Relaxed structures: ZrGa3

In ZrGa3, every Ga atom was replaced by Al or Pb. Each began in the structure of ZrGa3, and the atoms and the lattice relaxed within its symmetry.

ZrGa3 (I4/mmm), relaxed in SCAN (VASP):
{"group": "I4/mmm", "cell": {"a": 3.873, "c": 9.085}, "sites": [["Ga", "2b", 0, 0, 0.5], ["Ga", "4d", 0, 0.5, 0.25], ["Zr", "2a", 0, 0, 0]]}

ZrAl3 (I4/mmm), relaxed in PBEsol (VASP):
{"group": "I4/mmm", "cell": {"a": 3.931, "c": 8.953}, "sites": [["Al", "2b", 0, 0, 0.5], ["Al", "4d", 0, 0.5, 0.25], ["Zr", "2a", 0, 0, 0]]}

ZrAl3 (I4/mmm), relaxed in SCAN (VASP):
{"group": "I4/mmm", "cell": {"a": 3.936, "c": 8.982}, "sites": [["Al", "2b", 0, 0, 0.5], ["Al", "4d", 0, 0.5, 0.25], ["Zr", "2a", 0, 0, 0]]}

ZrPb3 (I4/mmm), relaxed in PBE (GPAW):
{"group": "I4/mmm", "cell": {"a": 4.523, "c": 10.675}, "sites": [["Pb", "2b", 0, 0, 0.5], ["Pb", "4d", 0, 0.5, 0.25], ["Zr", "2a", 0, 0, 0]]}

ZrPb3 (I4/mmm), relaxed in SCAN (VASP):
{"group": "I4/mmm", "cell": {"a": 4.449, "c": 10.656}, "sites": [["Pb", "2b", 0, 0, 0.5], ["Pb", "4d", 0, 0.5, 0.25], ["Zr", "2a", 0, 0, 0]]}

ZrAl3 (I4/mmm), held on the lattice of ZrGa3, relaxed in PBEsol (VASP):
{"group": "I4/mmm", "cell": {"a": 3.864, "c": 9.031}, "sites": [["Al", "2b", 0, 0, 0.5], ["Al", "4d", 0, 0.5, 0.25], ["Zr", "2a", 0, 0, 0]]}

ZrAl3 (I4/mmm), held on the lattice of ZrGa3, relaxed in PBE (GPAW):
{"group": "I4/mmm", "cell": {"a": 3.919, "c": 9.165}, "sites": [["Al", "2b", 0, 0, 0.5], ["Al", "4d", 0, 0.5, 0.25], ["Zr", "2a", 0, 0, 0]]}

ZrAl3 (I4/mmm), held on the lattice of ZrGa3, relaxed in SCAN (VASP):
{"group": "I4/mmm", "cell": {"a": 3.873, "c": 9.086}, "sites": [["Al", "2b", 0, 0, 0.5], ["Al", "4d", 0, 0.5, 0.25], ["Zr", "2a", 0, 0, 0]]}
